Hexagonal SrMnSi3O9 from first principles

The starting structure is that of BaTiSi3O9 (P-6c2), with Ti replaced by Mn, and Ba replaced by Sr.

Method
VASP relaxed the atoms and the lattice in PBE+U, with PBE PAW potentials (O, Si, Mn_pv, Sr_sv), a 520 eV cutoff, Gaussian smearing of 0.05 eV, U = 3.9 eV on Mn d and 4×4×2 k-points along the computed cell's own vectors. r2SCAN was run once at that geometry, with no U, from the same starting spins. The spins are collinear and spin–orbit coupling is left out, so no moment has an orbital part. An atom's moment is the part within a sphere round it, so the atoms' moments needn't add up to the cell's. In a test, such moments on V to Ni lay typically 0.2 to 0.4 μB from measured ordered moments. In a test, a search of spin orders like the one below ended with antiparallel spins for three in four known antiferromagnets, and with parallel ones for seven in eight ferromagnets.

Computing times, on virtual CPUs of a shared Intel Xeon server
Method | k-points | Work | Runs | Total CPU time
PBE+U (VASP) | 4×4×2 | 1 cell of 28 atoms, relaxed | 4 | 52 min
r2SCAN (VASP) | 4×4×2 | 1 cell of 28 atoms, fixed geometry | 1 | 30 min
A total includes any relaxation, mostly from another method's geometry, and further runs for band edges, spin states, other properties or references, whose cells and meshes can differ.

The PBE+U formation energy is against the pure elements, each relaxed by the same method but with no U on Mn. It includes the fitted corrections of Wang et al. (2021) that the Materials Project uses: −0.687 eV for each O and −1.668 eV for each Mn. In a test on known compounds, such values lay typically 0.05 eV per atom from measured enthalpies, and over 0.18 in one case of ten. It doesn't show whether the crystal is stable against other compounds.

Results
Property | Method and value
Net spin moment of the 28-atom cell | PBE+U gives 0.00 μB, r2SCAN gives 0.00 μB
Formation energy | PBE+U gives −2.992 eV/atom
Volume | PBE+U gives 12.91 Å³ per atom

In PBE+U the state given has antiparallel spins that cancel, and a gap at the computed k-points. Its spins started with sizes of 5 μB on Mn. The crystal was first relaxed from a start with parallel spins, and one other pattern of signs was then tried at that geometry. That lay 3 meV per atom of Mn below the first state, so it was relaxed in its turn and is the one given. The first had parallel spins, with a net moment of 6.00 μB for this cell. So small a difference leaves the true order open. The relaxation kept the symmetry of the atoms and their starting spins. Any distortions of under 0.02 Å were then averaged out.

Structure
The crystal is hexagonal (P-6c2). Its 28-atom cell in extended XYZ format, in Å:
28
Lattice="6.5331 0 0 -3.2666 5.6578 0 0 0 9.7811" pbc="T T T"
O 1.677 1.785 5.961
O 2.559 3.313 3.82
O 3.974 3.313 5.961
O 4.149 0.56 8.711
O 3.974 3.313 8.711
O 1.677 1.785 8.711
O 4.856 1.785 1.07
O 2.384 0.56 1.07
O 1.07 4.89 2.445
O 0.433 2.286 2.445
O -1.503 4.14 2.445
O -0.433 2.286 7.336
O 4.856 1.785 3.82
O 1.503 4.14 7.336
O -1.07 4.89 7.336
O 2.384 0.56 3.82
O 2.559 3.313 1.07
O 4.149 0.56 5.961
Si 1.688 3.352 2.445
Si 0.48 5.444 7.336
Si -1.688 3.352 7.336
Si -1.208 2.52 2.445
Si -0.48 5.444 2.445
Si 1.208 2.52 7.336
Mn 3.267 1.886 4.891
Mn 3.267 1.886 0
Sr 0 0 4.891
Sr 0 0 0

Spin moments in μB, in the same order of atoms:
PBE+U: −0.02 −0.02 −0.02 0.02 0.02 0.02 0.02 0.02 0.00 0.00 0.00 0.00 −0.02 0.00 0.00 −0.02 0.02 −0.02 0.00 0.00 0.00 0.00 0.00 0.00 3.05 −3.05 0.00 0.00
r2SCAN: 0.00 0.00 0.00 0.00 0.00 0.00 0.00 0.00 0.00 0.00 0.00 0.00 0.00 0.00 0.00 0.00 0.00 0.00 0.00 0.00 0.00 0.00 0.00 0.00 2.86 −2.86 0.00 0.00